Relaxed structures: AgAl

In AgAl, every Al atom was replaced by In or Pt. Each began in the structure of AgAl, and the atoms and the lattice relaxed within its symmetry.

AgAl (P-3m1), relaxed in LDA (GPAW):
{"group": "P-3m1", "cell": {"a": 2.884, "c": 8.796}, "sites": [["Ag", "2d", "1/3", "2/3", 0.1326], ["Al", "2d", "1/3", "2/3", 0.6256]]}

AgAl (P-3m1), relaxed in PBE (SIESTA):
{"group": "P-3m1", "cell": {"a": 2.934, "c": 9.103}, "sites": [["Ag", "2d", "1/3", "2/3", 0.133], ["Al", "2d", "1/3", "2/3", 0.6236]]}

AgIn (P-3m1), relaxed in PBEsol (VASP):
{"group": "P-3m1", "cell": {"a": 3.188, "c": 9.311}, "sites": [["Ag", "2d", "1/3", "2/3", 0.1146], ["In", "2d", "1/3", "2/3", 0.6409]]}

AgIn (P-3m1), relaxed in LDA (GPAW):
{"group": "P-3m1", "cell": {"a": 3.139, "c": 9.17}, "sites": [["Ag", "2d", "1/3", "2/3", 0.1148], ["In", "2d", "1/3", "2/3", 0.6415]]}

AgIn (P-3m1), relaxed in PBE (SIESTA):
{"group": "P-3m1", "cell": {"a": 3.212, "c": 9.864}, "sites": [["Ag", "2d", "1/3", "2/3", 0.1115], ["In", "2d", "1/3", "2/3", 0.6431]]}

AgPt (P-3m1), relaxed in PBEsol (VASP):
{"group": "P-3m1", "cell": {"a": 2.768, "c": 9.431}, "sites": [["Ag", "2d", "1/3", "2/3", 0.1265], ["Pt", "2d", "1/3", "2/3", 0.6242]]}

AgPt (P-3m1), relaxed in LDA (GPAW):
{"group": "P-3m1", "cell": {"a": 2.743, "c": 9.354}, "sites": [["Ag", "2d", "1/3", "2/3", 0.126], ["Pt", "2d", "1/3", "2/3", 0.6245]]}

AgPt (P-3m1), relaxed in PBE (SIESTA):
{"group": "P-3m1", "cell": {"a": 2.818, "c": 9.581}, "sites": [["Ag", "2d", "1/3", "2/3", 0.1275], ["Pt", "2d", "1/3", "2/3", 0.6235]]}

AgPt (P-3m1), held on the lattice of AgAl, relaxed in PBEsol (VASP):
{"group": "P-3m1", "cell": {"a": 2.903, "c": 8.939}, "sites": [["Ag", "2d", "1/3", "2/3", 0.1268], ["Pt", "2d", "1/3", "2/3", 0.6225]]}

AgPt (P-3m1), held on the lattice of AgAl, relaxed in LDA (GPAW):
{"group": "P-3m1", "cell": {"a": 2.884, "c": 8.795}, "sites": [["Ag", "2d", "1/3", "2/3", 0.1262], ["Pt", "2d", "1/3", "2/3", 0.6227]]}

AgPt (P-3m1), held on the lattice of AgAl, relaxed in PBE (SIESTA):
{"group": "P-3m1", "cell": {"a": 2.932, "c": 9.108}, "sites": [["Ag", "2d", "1/3", "2/3", 0.1276], ["Pt", "2d", "1/3", "2/3", 0.6221]]}
